Relaxed structures: NaCoF3

Films of NaCoF3 with (110) faces were cut to different thicknesses. Each has the bulk's composition, and bare surfaces. The in-plane lattice was held at the bulk's, and all atoms relaxed.

NaCoF3 (Cmcm), spin-polarized, relaxed in HSE06:
{"group": "Cmcm", "cell": {"a": 3.058, "b": 10.213, "c": 7.45}, "sites": [["Co", "4a", 0, 0, 0], ["F", "4c", 0, 0.078, 0.25], ["F", "8f", 0, 0.3712, 0.0599], ["Na", "4c", 0, 0.2533, 0.75]]}

NaCoF3 (Cmcm), spin-polarized, relaxed in r2SCAN:
{"group": "Cmcm", "cell": {"a": 3.029, "b": 10.095, "c": 7.383}, "sites": [["Co", "4a", 0, 0, 0], ["F", "4c", 0, 0.0785, 0.25], ["F", "8f", 0, 0.3689, 0.0602], ["Na", "4c", 0, 0.2518, 0.75]]}

The (110) surface of NaCoF3 (Cmcm), 5.7 Å film, spin-polarized, relaxed in HSE06:
20
Lattice="7.4492 0 0 0 5.3309 0 0 0 17.9387" pbc="T T F"
F 0.03 4.25 6.47
F 3.695 4.25 6.47
Na 5.587 3.146 6.765
Na 1.862 2.875 6.985
F 1.862 0.62 7.516
Co 0.008 0.055 8.004
Co 3.716 0.055 8.004
F 4.085 2.025 7.985
F 7.089 2.025 7.985
F 5.587 4.694 8.54
F 1.862 3.121 9.399
Co 3.733 2.43 9.934
Co 7.441 2.43 9.934
F 0.36 0.46 9.954
F 3.364 0.46 9.954
F 5.587 1.865 10.422
Na 5.587 4.94 10.954
Na 1.862 4.669 11.174
F 3.754 3.565 11.469
F 7.419 3.565 11.469

The (110) surface of NaCoF3 (Cmcm), 5.7 Å film, spin-polarized, relaxed in PBEsol:
20
Lattice="7.3829 0 0 0 5.3136 0 0 0 17.9387" pbc="T T F"
F 0.033 4.212 6.555
F 3.658 4.212 6.555
Na 5.537 3.067 6.809
Na 1.846 2.786 7.038
F 1.846 0.533 7.651
F 4.015 1.92 7.95
F 7.059 1.92 7.95
Co 0.03 5.246 8.129
Co 3.662 5.246 8.129
F 5.537 4.607 8.591
F 1.846 3.183 9.348
Co 3.721 2.544 9.81
Co 7.353 2.544 9.81
F 0.323 0.556 9.989
F 3.368 0.556 9.989
F 5.537 1.943 10.287
Na 5.537 5.004 10.901
Na 1.846 4.723 11.13
F 3.725 3.578 11.384
F 7.349 3.578 11.384

The (110) surface of NaCoF3 (Cmcm), 5.7 Å film, spin-polarized, relaxed in r2SCAN:
20
Lattice="7.3821 0 0 0 5.2694 0 0 0 17.9387" pbc="T T F"
F 0.02 4.19 6.504
F 3.671 4.19 6.504
Na 5.537 3.052 6.758
Na 1.846 2.796 6.996
F 1.846 0.565 7.599
F 4.034 1.948 7.952
F 7.039 1.948 7.952
Co 0.019 5.238 8.085
Co 3.672 5.238 8.085
F 5.537 4.535 8.613
F 1.846 3.19 9.326
Co 3.71 2.487 9.853
Co 7.363 2.487 9.853
F 0.343 0.508 9.987
F 3.348 0.508 9.987
F 5.537 1.891 10.34
Na 5.537 4.929 10.943
Na 1.846 4.673 11.18
F 3.711 3.535 11.435
F 7.362 3.535 11.435

The (110) surface of NaCoF3 (Cmcm), 8.5 Å film, spin-polarized, relaxed in HSE06:
30
Lattice="7.4492 0 0 0 5.3309 0 0 0 20.783" pbc="T T F"
F 0.176 4.245 6.484
F 3.549 4.245 6.484
Na 5.587 3.326 6.871
F 1.862 1.162 7.003
Co 0.078 0.501 7.525
Co 3.647 0.501 7.525
Na 1.862 3.243 7.656
F 5.587 0.015 7.807
F 4.107 2.256 8.414
F 7.067 2.256 8.414
F 0.392 5.237 9.435
F 3.332 5.237 9.435
Na 5.587 4.297 9.849
F 1.862 2.327 9.995
Co 0 1.656 10.392
Co 3.725 1.656 10.392
F 5.587 0.985 10.788
Na 1.862 4.346 10.934
F 4.117 3.406 11.348
F 7.057 3.406 11.348
F 0.383 1.056 12.369
F 3.342 1.056 12.369
F 1.862 3.297 12.976
Na 5.587 0.069 13.127
Co 3.802 2.811 13.258
Co 7.371 2.811 13.258
F 5.587 2.151 13.78
Na 1.862 5.318 13.912
F 3.9 4.398 14.299
F 7.273 4.398 14.299

The (110) surface of NaCoF3 (Cmcm), 8.5 Å film, spin-polarized, relaxed in r2SCAN:
30
Lattice="7.3821 0 0 0 5.2694 0 0 0 20.783" pbc="T T F"
F 0.194 4.288 6.51
F 3.497 4.288 6.51
Na 5.537 3.36 6.857
F 1.846 1.291 7.035
Co 0.078 0.603 7.53
Co 3.613 0.603 7.53
F 5.537 0.087 7.844
Na 1.846 3.352 7.825
F 4.095 2.325 8.456
F 6.978 2.325 8.456
F 0.404 5.181 9.417
F 3.287 5.181 9.417
Na 5.537 4.189 9.786
F 1.846 2.339 9.997
Co 0 1.637 10.392
Co 3.691 1.637 10.392
F 5.537 0.935 10.786
Na 1.846 4.354 10.997
F 4.095 3.363 11.366
F 6.978 3.363 11.366
F 0.404 0.949 12.327
F 3.287 0.949 12.327
F 1.846 3.187 12.939
Na 5.537 5.192 12.958
Co 3.769 2.671 13.253
Co 7.304 2.671 13.253
F 5.537 1.983 13.748
Na 1.846 5.183 13.926
F 3.885 4.255 14.273
F 7.188 4.255 14.273

The (110) surface of NaCoF3 (Cmcm), 11.4 Å film, spin-polarized, relaxed in HSE06:
40
Lattice="7.4492 0 0 0 5.3309 0 0 0 23.6274" pbc="T T F"
F 0.191 4.203 6.445
F 3.534 4.203 6.445
Na 5.587 3.292 6.781
F 1.862 1.154 6.981
Co 0.081 0.464 7.478
Co 3.644 0.464 7.478
Na 1.862 3.228 7.691
F 5.587 5.315 7.721
F 4.118 2.222 8.387
F 7.056 2.222 8.387
F 0.408 5.161 9.372
F 3.317 5.161 9.372
Na 5.587 4.133 9.728
F 1.862 2.312 9.986
Co 0.011 1.59 10.339
Co 3.713 1.59 10.339
F 5.587 0.884 10.63
Na 1.862 4.352 10.978
F 4.164 3.284 11.407
F 7.01 3.284 11.407
F 0.439 0.857 12.22
F 3.285 0.857 12.22
Na 5.587 5.12 12.649
F 1.862 3.256 12.997
Co 3.736 2.55 13.289
Co 7.438 2.55 13.289
F 5.587 1.828 13.641
Na 1.862 0.008 13.899
F 4.132 4.31 14.256
F 7.041 4.31 14.256
F 0.393 1.918 15.24
F 3.331 1.918 15.24
Na 5.587 0.912 15.936
F 1.862 4.156 15.907
Co 3.805 3.676 16.15
Co 7.368 3.676 16.15
F 5.587 2.987 16.647
Na 1.862 0.848 16.847
F 3.915 5.268 17.182
F 7.258 5.268 17.182

The (110) surface of NaCoF3 (Cmcm), 11.4 Å film, spin-polarized, relaxed in r2SCAN:
40
Lattice="7.3821 0 0 0 5.2694 0 0 0 23.6274" pbc="T T F"
F 0.205 4.247 6.474
F 3.486 4.247 6.474
Na 5.537 3.324 6.786
F 1.846 1.274 7.017
Co 0.081 0.563 7.491
Co 3.61 0.563 7.491
F 5.537 0.053 7.773
Na 1.846 3.334 7.84
F 4.1 2.291 8.429
F 6.973 2.291 8.429
F 0.42 5.121 9.366
F 3.271 5.121 9.366
Na 5.537 4.062 9.692
F 1.846 2.33 10.011
Co 0.01 1.589 10.351
Co 3.681 1.589 10.351
F 5.537 0.873 10.63
Na 1.846 4.365 11.027
F 4.136 3.275 11.421
F 6.937 3.275 11.421
F 0.445 0.818 12.207
F 3.246 0.818 12.207
Na 5.537 4.997 12.6
F 1.846 3.22 12.998
Co 3.701 2.503 13.277
Co 7.372 2.503 13.277
F 5.537 1.762 13.616
Na 1.846 0.031 13.935
F 4.111 4.241 14.262
F 6.962 4.241 14.262
F 0.409 1.802 15.198
F 3.282 1.802 15.198
Na 5.537 0.758 15.787
F 1.846 4.039 15.854
Co 3.772 3.529 16.137
Co 7.301 3.529 16.137
F 5.537 2.818 16.61
Na 1.846 0.768 16.841
F 3.896 5.115 17.153
F 7.177 5.115 17.153
